Crystal record: Eu2Ni5Cu5 (Pmmm)

The starting structure is Materials Project mp-1225966.

VASP relaxed the atoms and the lattice in PBE+U, with PBE PAW potentials (Ni_pv, Cu, Eu), a 520 eV cutoff, Gaussian smearing of 0.1 eV, U = 6 eV on Eu f and 7×5×3 k-points along the computed cell's own vectors. The spins are collinear and spin–orbit coupling is left out, so no moment has an orbital part. An atom's moment is the part within a sphere round it, so the atoms' moments needn't add up to the cell's.

Computing times, on virtual CPUs of a shared Intel Xeon server
Method | k-points | Work | Runs | Total CPU time
PBE+U (VASP) | 7×5×3 | 1 cell of 12 atoms, relaxed | 5 | 34 h
A total includes any relaxation, mostly from another method's geometry, and further runs for band edges, spin states, other properties or references, whose cells and meshes can differ.

The PBE+U formation energy is against the pure elements, each relaxed by the same method, and has no fitted corrections. In a test on known compounds, such values lay typically 0.05 eV per atom from measured enthalpies, and over 0.18 in one case of ten. It doesn't show whether the crystal is stable against other compounds.

Property | Method and value
Net spin moment of the 12-atom cell | PBE+U gives 13.70 μB
Formation energy | PBE+U gives −0.103 eV/atom
Volume | PBE+U gives 14.92 Å³ per atom

In PBE+U the state given has parallel spins, and no gap or one of under 0.1 eV. Its spins started with sizes of 1.5 μB on Ni and 7 μB on Eu. The crystal was first relaxed from a start with the spin of Eu opposed to those of the 3d metals, and one other pattern of signs was then tried at that geometry. That ended with much the same moments as the first. An order that wasn't tried may lie lower. The relaxation kept the symmetry of the atoms and their starting spins. Any distortions of under 0.02 Å were then averaged out.

The crystal is orthorhombic (Pmmm). Its 12-atom cell in JSON:
{"lattice_angstrom": [[3.9905, 0.0, 0.0], [0.0, 5.0748, 0.0], [0.0, 0.0, 8.8416]], "species": ["Ni", "Ni", "Ni", "Ni", "Ni", "Cu", "Cu", "Cu", "Cu", "Cu", "Eu", "Eu"], "fractional": [[0.5, 0.5, 0.5], [0.5, 0.7505, 0.2533], [0.5, 0.2495, 0.7467], [0.5, 0.2495, 0.2533], [0.5, 0.7505, 0.7467], [0.0, 0.5, 0.3331], [0.0, 0.0, 0.8271], [0.0, 0.0, 0.1729], [0.0, 0.5, 0.6669], [0.5, 0.0, 0.0], [0.0, 0.5, 0.0], [0.0, 0.0, 0.5]]}

Spin moments in μB, in the same order of atoms:
PBE+U: −0.13 −0.11 −0.11 −0.11 −0.11 0.00 0.00 0.00 0.00 0.00 6.71 6.70